Relaxed structures: Au2Zn2In

Films of Au2Zn2In were cut with (100) or (101) faces. Each has the bulk's composition, and bare surfaces. Indices refer to the conventional cell of the ordered crystal (I4/mmm). The in-plane lattice was held at the bulk's, and all atoms relaxed.

The (100) surface of Au2Zn2In (I4/mmm), 9.2 Å film, relaxed in r2SCAN:
25
Lattice="3.731 0 0 0 13.1777 0 0 0 20.3765" pbc="T T F"
In 1.865 6.589 6.509
Zn 0 3.144 6.554
Zn 0 10.034 6.554
Au 1.865 1.396 6.662
Au 1.865 11.782 6.662
Au 0 5.175 8.336
Au 0 8.003 8.336
In 0 0 8.368
Zn 1.865 3.379 8.35
Zn 1.865 9.799 8.35
Au 1.865 1.427 10.188
Zn 0 3.252 10.188
In 1.865 6.589 10.188
Zn 0 9.926 10.188
Au 1.865 11.751 10.188
In 0 0 12.009
Zn 1.865 3.379 12.026
Au 0 5.175 12.04
Au 0 8.003 12.04
Zn 1.865 9.799 12.026
Au 1.865 1.396 13.715
Au 1.865 11.782 13.715
Zn 0 3.144 13.823
Zn 0 10.034 13.823
In 1.865 6.589 13.868

The (100) surface of Au2Zn2In (I4/mmm), 9.2 Å film, relaxed in PBEsol:
25
Lattice="3.6886 0 0 0 13.1507 0 0 0 20.3765" pbc="T T F"
In 1.844 6.575 6.546
Zn 0 3.15 6.579
Zn 0 10.001 6.579
Au 1.844 1.383 6.701
Au 1.844 11.767 6.701
In 0 0 8.39
Zn 1.844 3.37 8.371
Au 0 5.174 8.361
Au 0 7.977 8.361
Zn 1.844 9.781 8.371
Au 1.844 1.414 10.188
Zn 0 3.248 10.188
In 1.844 6.575 10.188
Zn 0 9.902 10.188
Au 1.844 11.736 10.188
In 0 0 11.987
Zn 1.844 3.37 12.006
Au 0 5.174 12.015
Au 0 7.977 12.015
Zn 1.844 9.781 12.006
Au 1.844 1.383 13.676
Au 1.844 11.767 13.676
Zn 0 3.15 13.797
In 1.844 6.575 13.83
Zn 0 10.001 13.797

The (101) surface of Au2Zn2In (I4/mmm), 10.7 Å film, relaxed in r2SCAN:
15
Lattice="3.731 0 0 -1.8655 6.8478 0 0 0 22.8969" pbc="T T F"
Au 1.865 0.603 6.849
Zn 0 2.333 7.036
In 1.865 5.565 7.71
Zn 1.865 2.19 8.886
Au 0 3.982 9.124
Au 0 6.644 10.142
Zn 0 1.611 10.547
In 1.865 4.851 11.448
Zn 1.865 1.244 12.35
Au 0 3.059 12.755
Au 0 5.721 13.773
Zn 0 0.664 14.011
In 1.865 4.137 15.187
Zn 1.865 0.521 15.861
Au 0 2.252 16.048

The (101) surface of Au2Zn2In (I4/mmm), 10.7 Å film, relaxed in PBEsol:
15
Lattice="3.6886 0 0 -1.8443 6.8291 0 0 0 22.8969" pbc="T T F"
Au 1.844 0.603 6.903
Zn 0 2.358 7.074
In 1.844 5.559 7.767
Zn 1.844 2.202 8.911
Au 0 3.983 9.203
Au 0 6.635 10.115
Zn 0 1.616 10.565
In 1.844 4.838 11.448
Zn 1.844 1.23 12.332
Au 0 3.041 12.782
Au 0 5.693 13.694
Zn 0 0.645 13.986
In 1.844 4.117 15.13
Zn 1.844 0.489 15.823
Au 0 2.244 15.994
